NbZrMoN3 (P-6)

NbZrMoN3 was modelled from NbVMoN3 (P-6; itself made from NbN by substitution) by replacing V by Zr.

How was it computed?
The DFT code relaxed the cell in PBEsol, with the DFT code's soft PAW datasets, plane waves to 420 eV, Gaussian smearing of 0.1 eV. A copy was also relaxed with the machine-learned potential PET-OMat-S and r2SCAN.

Computing times, on virtual CPUs of a shared Intel Xeon (Granite Rapids) server
Method | k-points | One run
PBEsol | 8×8×13 | 37 s on 1 CPU
r2SCAN | 8×8×13 | 31 s on 1 CPU
PET-OMat-S | n/a | under 1 s on 1 CPU
One run is the wall time to compute the 6-atom cell from scratch, at fixed geometry with those k-points, plus any analysis of its bands, orbitals and charges, which differs between methods.

Where are the atoms?
The crystal is hexagonal (P-6). Its primitive cell in extended XYZ format, in Å:
6
Lattice="5.1093 0 0 -2.5547 4.4248 0 0 0 2.8618" pbc="T T T"
N 1.758 2.964 0
N 4.242 1.421 0
N 1.664 0.041 0
Zr 0 2.95 1.431
Nb 2.555 1.475 1.431
Mo 0 0 1.431

Zr has 6 N at 2.27 Å; Nb has 6 N at 2.21 Å; Mo has 6 N at 2.19 Å.

What does the calculation predict?
Property | PBEsol | PET-OMat-S | r2SCAN
Formation energy (eV/atom) | −1.214 | −1.054 | −1.202
Volume per atom (Å³) | 10.78 | 11.10 | 11.00
Bulk modulus (GPa) | 321 | 305 | 313
Shear modulus (GPa) | 220 | 189 | 219
Debye temperature from elasticity (K) | 769 | 718 | 770
Highest TO phonon at Γ (cm⁻¹) | 559 | 562 | 561

It has no band gap in PBEsol.

What is known of its stability?
At 0 K, PBEsol finds no imaginary vibration at the zone centre.